Relaxed structures: Au2CuSn3

Biaxial strain was applied to Au2CuSn3 in the (100) plane. Positive strain is tensile. Indices refer to the conventional cell of the ordered crystal (C2/m). On the hexagonal axes of the simpler crystal in which Cu and Au aren't told apart, (100) is of the type {10-12}. The atoms and the rest of the lattice relaxed, so that the only stress is the imposed one.

Au2CuSn3 (C2/m), relaxed in BLYP (SIESTA):
{"group": "C2/m", "cell": {"a": 13.581, "b": 4.518, "c": 9.587, "beta": 90.83}, "sites": [["Au", "2a", 0, 0, 0], ["Au", "2d", 0, 0.5, 0.5], ["Au", "4i", 0.1767, 0.5, 0.3261], ["Cu", "4i", 0.1635, 0, 0.8373], ["Sn", "4i", 0.0294, 0, 0.3022], ["Sn", "4i", 0.1448, 0.5, 0.0159], ["Sn", "4i", 0.1884, 0.5, 0.6499]]}

Au2CuSn3 (C2/m), -1.2% biaxial strain in the (100) plane, relaxed in r2SCAN (VASP):
{"group": "C2/m", "cell": {"a": 13.231, "b": 4.257, "c": 9.053, "beta": 90.99}, "sites": [["Au", "2a", 0, 0, 0], ["Au", "2d", 0, 0.5, 0.5], ["Au", "4i", 0.1769, 0.5, 0.3304], ["Cu", "4i", 0.1636, 0, 0.8368], ["Sn", "4i", 0.0292, 0, 0.3016], ["Sn", "4i", 0.1467, 0.5, 0.0186], ["Sn", "4i", 0.1871, 0.5, 0.6511]]}

Au2CuSn3 (C2/m), -1.2% biaxial strain in the (100) plane, relaxed in PBEsol (VASP):
{"group": "C2/m", "cell": {"a": 13.135, "b": 4.233, "c": 8.989, "beta": 90.82}, "sites": [["Au", "2a", 0, 0, 0], ["Au", "2d", 0, 0.5, 0.5], ["Au", "4i", 0.1766, 0.5, 0.3311], ["Cu", "4i", 0.1639, 0, 0.8367], ["Sn", "4i", 0.0291, 0, 0.3015], ["Sn", "4i", 0.1463, 0.5, 0.0195], ["Sn", "4i", 0.1874, 0.5, 0.6509]]}

Au2CuSn3 (C2/m), -1.2% biaxial strain in the (100) plane, relaxed in BLYP (SIESTA):
{"group": "C2/m", "cell": {"a": 13.765, "b": 4.464, "c": 9.469, "beta": 90.4}, "sites": [["Au", "2a", 0, 0, 0], ["Au", "2d", 0, 0.5, 0.5], ["Au", "4i", 0.1774, 0.5, 0.3268], ["Cu", "4i", 0.1631, 0, 0.8369], ["Sn", "4i", 0.0299, 0, 0.3015], ["Sn", "4i", 0.1456, 0.5, 0.0174], ["Sn", "4i", 0.1872, 0.5, 0.648]]}

Au2CuSn3 (C2/m), -2.4% biaxial strain in the (100) plane, relaxed in r2SCAN (VASP):
{"group": "C2/m", "cell": {"a": 13.409, "b": 4.205, "c": 8.94, "beta": 90.72}, "sites": [["Au", "2a", 0, 0, 0], ["Au", "2d", 0, 0.5, 0.5], ["Au", "4i", 0.1775, 0.5, 0.3311], ["Cu", "4i", 0.1633, 0, 0.8368], ["Sn", "4i", 0.0297, 0, 0.3011], ["Sn", "4i", 0.1473, 0.5, 0.0198], ["Sn", "4i", 0.1861, 0.5, 0.6503]]}

Au2CuSn3 (C2/m), -2.4% biaxial strain in the (100) plane, relaxed in PBEsol (VASP):
{"group": "C2/m", "cell": {"a": 13.308, "b": 4.181, "c": 8.877, "beta": 90.5}, "sites": [["Au", "2a", 0, 0, 0], ["Au", "2d", 0, 0.5, 0.5], ["Au", "4i", 0.1771, 0.5, 0.3318], ["Cu", "4i", 0.1635, 0, 0.8366], ["Sn", "4i", 0.0296, 0, 0.3011], ["Sn", "4i", 0.1468, 0.5, 0.0206], ["Sn", "4i", 0.1863, 0.5, 0.6502]]}

Au2CuSn3 (C2/m), -2.4% biaxial strain in the (100) plane, relaxed in BLYP (SIESTA):
{"group": "C2/m", "cell": {"a": 13.948, "b": 4.41, "c": 9.352, "beta": 90.1}, "sites": [["Au", "2a", 0, 0, 0], ["Au", "2d", 0, 0.5, 0.5], ["Au", "4i", 0.1781, 0.5, 0.3275], ["Cu", "4i", 0.1628, 0, 0.8368], ["Sn", "4i", 0.0305, 0, 0.3009], ["Sn", "4i", 0.1464, 0.5, 0.0186], ["Sn", "4i", 0.1858, 0.5, 0.6471]]}

Au2CuSn3 (C2/m), -3.6% biaxial strain in the (100) plane, relaxed in r2SCAN (VASP):
{"group": "C2/m", "cell": {"a": 13.598, "b": 4.153, "c": 8.831, "beta": 90.46}, "sites": [["Au", "2a", 0, 0, 0], ["Au", "2d", 0, 0.5, 0.5], ["Au", "4i", 0.1784, 0.5, 0.3318], ["Cu", "4i", 0.163, 0, 0.8369], ["Sn", "4i", 0.0313, 0, 0.3007], ["Sn", "4i", 0.1475, 0.5, 0.021], ["Sn", "4i", 0.1848, 0.5, 0.6498]]}

Au2CuSn3 (C2/m), -3.6% biaxial strain in the (100) plane, relaxed in PBEsol (VASP):
{"group": "C2/m", "cell": {"a": 13.496, "b": 4.13, "c": 8.769, "beta": 90.2}, "sites": [["Au", "2a", 0, 0, 0], ["Au", "2d", 0, 0.5, 0.5], ["Au", "4i", 0.1782, 0.5, 0.3327], ["Cu", "4i", 0.1632, 0, 0.8371], ["Sn", "4i", 0.0311, 0, 0.3006], ["Sn", "4i", 0.1471, 0.5, 0.0219], ["Sn", "4i", 0.1849, 0.5, 0.65]]}

Au2CuSn3 (C2/m), -3.6% biaxial strain in the (100) plane, relaxed in BLYP (SIESTA):
{"group": "C2/m", "cell": {"a": 14.145, "b": 4.356, "c": 9.237, "beta": 90.17}, "sites": [["Au", "2a", 0, 0, 0], ["Au", "2d", 0, 0.5, 0.5], ["Au", "4i", 0.1791, 0.5, 0.6723], ["Cu", "4i", 0.162, 0, 0.1636], ["Sn", "4i", 0.032, 0, 0.6995], ["Sn", "4i", 0.1471, 0.5, 0.9805], ["Sn", "4i", 0.1844, 0.5, 0.354]]}

Au2CuSn3 (C2/m), -3.6% biaxial strain in the (100) plane, other dimensions held, relaxed in r2SCAN (VASP):
{"group": "C2/m", "cell": {"a": 13.073, "b": 4.153, "c": 8.833, "beta": 91.25}, "sites": [["Au", "2a", 0, 0, 0], ["Au", "2d", 0, 0.5, 0.5], ["Au", "4i", 0.1769, 0.5, 0.3317], ["Cu", "4i", 0.1634, 0, 0.8363], ["Sn", "4i", 0.029, 0, 0.3016], ["Sn", "4i", 0.1479, 0.5, 0.0189], ["Sn", "4i", 0.1864, 0.5, 0.6521]]}

Au2CuSn3 (C2/m), -3.6% biaxial strain in the (100) plane, other dimensions held, relaxed in PBEsol (VASP):
{"group": "C2/m", "cell": {"a": 12.979, "b": 4.13, "c": 8.771, "beta": 91.07}, "sites": [["Au", "2a", 0, 0, 0], ["Au", "2d", 0, 0.5, 0.5], ["Au", "4i", 0.1769, 0.5, 0.3327], ["Cu", "4i", 0.1636, 0, 0.8366], ["Sn", "4i", 0.0292, 0, 0.3016], ["Sn", "4i", 0.1474, 0.5, 0.0199], ["Sn", "4i", 0.1864, 0.5, 0.6523]]}

Au2CuSn3 (C2/m), -3.6% biaxial strain in the (100) plane, other dimensions held, relaxed in BLYP (SIESTA):
{"group": "C2/m", "cell": {"a": 13.584, "b": 4.356, "c": 9.239, "beta": 90.79}, "sites": [["Au", "2a", 0, 0, 0], ["Au", "2d", 0, 0.5, 0.5], ["Au", "4i", 0.1773, 0.5, 0.3288], ["Cu", "4i", 0.1631, 0, 0.8368], ["Sn", "4i", 0.0299, 0, 0.3015], ["Sn", "4i", 0.1469, 0.5, 0.0181], ["Sn", "4i", 0.1865, 0.5, 0.6498]]}
